Relaxed structures: CsSnSb

In CsSnSb, one Sb atom in 9 was replaced by Se, Te or Bi. All runs used one cell of 27 atoms, in which the atoms and the lattice relaxed.

CsSnSb (P3m1), relaxed in PBEsol:
{"group": "P3m1", "cell": {"a": 4.509, "c": 6.839}, "sites": [["Cs", "1a", 0, 0, 0.0015], ["Sb", "1b", "1/3", "2/3", 0.609], ["Sn", "1c", "2/3", "1/3", 0.4124]]}

Se substituting for Sb in CsSnSb (P3m1), 1 in 9, spin-polarized, relaxed in r2SCAN:
{"group": "R3m", "cell": {"a": 13.624, "c": 21.108}, "sites": [["Cs", "9b", 0.2161, 0.1081, 0.1045], ["Cs", "9b", 0.2209, 0.4418, 0.118], ["Cs", "9b", 0.2212, 0.1106, 0.7752], ["Sb", "3a", 0, 0, 0.3211], ["Sb", "3a", 0, 0, 0.6431], ["Sb", "18c", 0.0038, 0.3355, 0.9802], ["Se", "3a", 0, 0, 0.9768], ["Sn", "9b", 0.1061, 0.5531, 0.2499], ["Sn", "9b", 0.1068, 0.2136, 0.2504], ["Sn", "9b", 0.1106, 0.2213, 0.9175]]}

Se substituting for Sb in CsSnSb (P3m1), 1 in 9, spin-polarized, relaxed in PBEsol:
{"group": "R3m", "cell": {"a": 13.535, "c": 20.398}, "sites": [["Cs", "9b", 0.2189, 0.1095, 0.1018], ["Cs", "9b", 0.2199, 0.1099, 0.7803], ["Cs", "9b", 0.2202, 0.4404, 0.117], ["Sb", "3a", 0, 0, 0.6471], ["Sb", "3a", 0, 0, 0.9694], ["Sb", "18c", 0.002, 0.3295, 0.3135], ["Se", "3a", 0, 0, 0.3279], ["Sn", "9b", 0.1018, 0.2035, 0.2534], ["Sn", "9b", 0.1019, 0.5509, 0.5788], ["Sn", "9b", 0.1102, 0.5551, 0.2498]]}

Te substituting for Sb in CsSnSb (P3m1), 1 in 9, spin-polarized, relaxed in r2SCAN:
{"group": "R3m", "cell": {"a": 13.709, "c": 20.999}, "sites": [["Cs", "9b", 0.2042, 0.1021, 0.0948], ["Cs", "9b", 0.2167, 0.1083, 0.7862], ["Cs", "9b", 0.2213, 0.4426, 0.1196], ["Sb", "3a", 0, 0, 0.3215], ["Sb", "3a", 0, 0, 0.6495], ["Sb", "18c", 0.0031, 0.3418, 0.9832], ["Sn", "9b", 0.0769, 0.5385, 0.5797], ["Sn", "9b", 0.1063, 0.2126, 0.2503], ["Sn", "9b", 0.1102, 0.5551, 0.2534], ["Te", "3a", 0, 0, 0.9469]]}

Te substituting for Sb in CsSnSb (P3m1), 1 in 9, spin-polarized, relaxed in PBEsol:
{"group": "R3m", "cell": {"a": 13.581, "c": 20.435}, "sites": [["Cs", "9b", 0.2052, 0.1026, 0.426], ["Cs", "9b", 0.2173, 0.1086, 0.1205], ["Cs", "9b", 0.2197, 0.4393, 0.4542], ["Sb", "3a", 0, 0, 0.6593], ["Sb", "3a", 0, 0, 0.9843], ["Sb", "18c", 0.0032, 0.3435, 0.3168], ["Sn", "9b", 0.0765, 0.5382, 0.9122], ["Sn", "9b", 0.104, 0.2081, 0.5826], ["Sn", "9b", 0.111, 0.5555, 0.5861], ["Te", "3a", 0, 0, 0.2793]]}

Bi substituting for Sb in CsSnSb (P3m1), 1 in 9, relaxed in r2SCAN:
{"group": "R3m", "cell": {"a": 13.667, "c": 21.106}, "sites": [["Bi", "3a", 0, 0, 0.9778], ["Cs", "9b", 0.2217, 0.1109, 0.1105], ["Cs", "9b", 0.2217, 0.1109, 0.7802], ["Cs", "9b", 0.2218, 0.1109, 0.4447], ["Sb", "3a", 0, 0, 0.3129], ["Sb", "3a", 0, 0, 0.6478], ["Sb", "18c", 0, 0.3344, 0.9801], ["Sn", "9b", 0.1043, 0.5522, 0.5816], ["Sn", "9b", 0.1107, 0.2213, 0.5834], ["Sn", "9b", 0.111, 0.5555, 0.916]]}

Bi substituting for Sb in CsSnSb (P3m1), 1 in 9, relaxed in PBEsol:
{"group": "R3m", "cell": {"a": 13.566, "c": 20.507}, "sites": [["Bi", "3a", 0, 0, 0.9786], ["Cs", "9b", 0.2213, 0.1107, 0.78], ["Cs", "9b", 0.2219, 0.1109, 0.1108], ["Cs", "9b", 0.2221, 0.1111, 0.445], ["Sb", "3a", 0, 0, 0.314], ["Sb", "3a", 0, 0, 0.6482], ["Sb", "18c", 0.0011, 0.3334, 0.3143], ["Sn", "9b", 0.1044, 0.5522, 0.5807], ["Sn", "9b", 0.1108, 0.2217, 0.5823], ["Sn", "9b", 0.1111, 0.2222, 0.2486]]}
